Relaxed structures: Y

Hydrostatic pressure was applied to Y. The atoms and the lattice relaxed at each pressure.

Y (P63/mmc), relaxed in PBE (Quantum ESPRESSO):
{"group": "P6_3/mmc", "cell": {"a": 3.655, "c": 5.68}, "sites": [["Y", "2c", "1/3", "2/3", 0.25]]}

Y (P63/mmc), at 2 GPa, relaxed in PBE (Quantum ESPRESSO):
{"group": "P6_3/mmc", "cell": {"a": 3.597, "c": 5.601}, "sites": [["Y", "2c", "1/3", "2/3", 0.25]]}

Y (P63/mmc), at 2 GPa, relaxed in r2SCAN (GPAW):
{"group": "P6_3/mmc", "cell": {"a": 3.628, "c": 5.617}, "sites": [["Y", "2c", "1/3", "2/3", 0.25]]}

Y (P63/mmc), at 4 GPa, relaxed in PBE (Quantum ESPRESSO):
{"group": "P6_3/mmc", "cell": {"a": 3.544, "c": 5.536}, "sites": [["Y", "2c", "1/3", "2/3", 0.25]]}

Y (P63/mmc), at 4 GPa, relaxed in r2SCAN (GPAW):
{"group": "P6_3/mmc", "cell": {"a": 3.581, "c": 5.536}, "sites": [["Y", "2c", "1/3", "2/3", 0.25]]}

Y (P63/mmc), at 8 GPa, relaxed in PBE (Quantum ESPRESSO):
{"group": "P6_3/mmc", "cell": {"a": 3.454, "c": 5.425}, "sites": [["Y", "2c", "1/3", "2/3", 0.25]]}

Y (P63/mmc), at 8 GPa, relaxed in r2SCAN (GPAW):
{"group": "P6_3/mmc", "cell": {"a": 3.497, "c": 5.406}, "sites": [["Y", "2c", "1/3", "2/3", 0.25]]}

Y (P63/mmc), at 8 GPa, relaxed in LDA (SIESTA):
{"group": "P6_3/mmc", "cell": {"a": 3.359, "c": 5.307}, "sites": [["Y", "2c", "1/3", "2/3", 0.25]]}
